Relaxed structures: Ru2PtCuAl2

One point defect at a time was put into Ru2PtCuAl2: Al vacancy; Al-on-Cu antisite; Ru-on-Cu antisite. The perfect cell has 24 atoms. Its lattice was held, and the atoms relaxed.

A neutral Al vacancy in Ru2PtCuAl2 (Cmmm), 24-atom cell, relaxed in r2SCAN:
23
Lattice="2.0934 -6.323 3.0064 2.0934 6.323 3.0064 -4.1868 0 6.0128" pbc="T T T"
Cu 0 0.055 3.006
Al 2.085 2.106 3.099
Ru 2.18 -4.215 4.409
Ru 0.019 -2.085 4.516
Pt -2.082 0.05 4.527
Pt 2.082 -0.025 4.54
Ru 2.075 4.238 4.503
Ru -0.087 2.108 4.611
Al 0.008 -4.217 5.921
Al 2.093 -2.196 6.013
Al -2.093 -2.121 6.013
Al 2.093 2.162 6.013
Cu -0.022 -0.033 6.065
Al 0.019 4.247 6.057
Pt -2.105 0.05 7.499
Pt 2.104 -0.025 7.486
Ru -0.077 2.12 7.469
Ru -2.116 4.136 7.48
Ru -2.016 -4.203 7.563
Ru 0.023 -2.187 7.552
Al -2.112 -2.076 8.975
Cu 0 -0.002 9.019
Cu -2.072 6.29 8.967

A neutral Al vacancy in Ru2PtCuAl2 (Cmmm), 24-atom cell, relaxed in PBEsol:
23
Lattice="2.0833 -6.2965 3.0086 2.0833 6.2965 3.0086 -4.1667 0 6.0173" pbc="T T T"
Cu 0 0.069 3.009
Al 2.073 2.084 3.109
Ru 2.19 -4.193 4.387
Ru 0.021 -2.077 4.517
Pt 2.07 -0.026 4.547
Pt -2.068 0.066 4.543
Ru 2.062 4.219 4.509
Ru -0.106 2.103 4.639
Al 0.011 -4.212 5.917
Al 2.083 -2.186 6.017
Al -2.083 -2.103 6.017
Al 2.083 2.144 6.017
Cu -0.018 -0.043 6.075
Al 0.018 4.254 6.073
Pt 2.097 -0.026 7.488
Pt -2.098 0.066 7.491
Ru -0.088 2.109 7.469
Ru -2.112 4.096 7.483
Ru -1.996 -4.187 7.574
Ru 0.028 -2.2 7.56
Al -2.101 -2.042 8.97
Cu 0 -0.009 9.026
Cu -2.065 6.254 8.968

A neutral Al-on-Cu antisite in Ru2PtCuAl2 (Cmmm), 24-atom cell, relaxed in r2SCAN:
{"group": "C2/m", "cell": {"a": 7.327, "b": 12.646, "c": 7.327, "beta": 110.3}, "sites": [["Al", "2a", 0, 0, 0], ["Al", "4g", 0, 0.329, 0], ["Al", "4h", 0, 0.1704, 0.5], ["Al", "8j", 0.2497, 0.1714, 0.2498], ["Cu", "2d", 0, 0.5, 0.5], ["Cu", "4i", 0.2497, 0.5, 0.2501], ["Pt", "4i", 0.1246, 0, 0.3748], ["Pt", "4i", 0.1251, 0.5, 0.8753], ["Ru", "8j", 0.1248, 0.3363, 0.3756], ["Ru", "8j", 0.1256, 0.1645, 0.8738]]}

A neutral Al-on-Cu antisite in Ru2PtCuAl2 (Cmmm), 24-atom cell, relaxed in PBEsol:
{"group": "C2/m", "cell": {"a": 7.319, "b": 12.593, "c": 7.319, "beta": 110.6}, "sites": [["Al", "2a", 0, 0, 0], ["Al", "4g", 0, 0.3299, 0], ["Al", "4h", 0, 0.1697, 0.5], ["Al", "8j", 0.2498, 0.3291, 0.7499], ["Cu", "2d", 0, 0.5, 0.5], ["Cu", "4i", 0.25, 0, 0.7501], ["Pt", "4i", 0.1247, 0.5, 0.875], ["Pt", "4i", 0.125, 0, 0.3751], ["Ru", "8j", 0.125, 0.3365, 0.3756], ["Ru", "8j", 0.1255, 0.1645, 0.8739]]}

A neutral Ru-on-Cu antisite in Ru2PtCuAl2 (Cmmm), 24-atom cell, relaxed in r2SCAN:
{"group": "C2/m", "cell": {"a": 7.327, "b": 12.646, "c": 7.327, "beta": 110.3}, "sites": [["Al", "4g", 0, 0.3286, 0], ["Al", "4h", 0, 0.1749, 0.5], ["Al", "8j", 0.2497, 0.3341, 0.7459], ["Cu", "2d", 0, 0.5, 0.5], ["Cu", "4i", 0.2457, 0, 0.7568], ["Pt", "4i", 0.1153, 0.5, 0.8718], ["Pt", "4i", 0.1258, 0, 0.387], ["Ru", "2a", 0, 0, 0], ["Ru", "8j", 0.1264, 0.1663, 0.8759], ["Ru", "8j", 0.1277, 0.3354, 0.3703]]}

A neutral Ru-on-Cu antisite in Ru2PtCuAl2 (Cmmm), 24-atom cell, relaxed in PBEsol:
{"group": "C2/m", "cell": {"a": 7.319, "b": 12.593, "c": 7.319, "beta": 110.6}, "sites": [["Al", "4g", 0, 0.3295, 0], ["Al", "4h", 0, 0.174, 0.5], ["Al", "8j", 0.2495, 0.3346, 0.7457], ["Cu", "2d", 0, 0.5, 0.5], ["Cu", "4i", 0.2455, 0, 0.7571], ["Pt", "4i", 0.1156, 0.5, 0.8718], ["Pt", "4i", 0.1258, 0, 0.3868], ["Ru", "2a", 0, 0, 0], ["Ru", "8j", 0.1263, 0.1665, 0.8759], ["Ru", "8j", 0.1276, 0.3357, 0.3704]]}
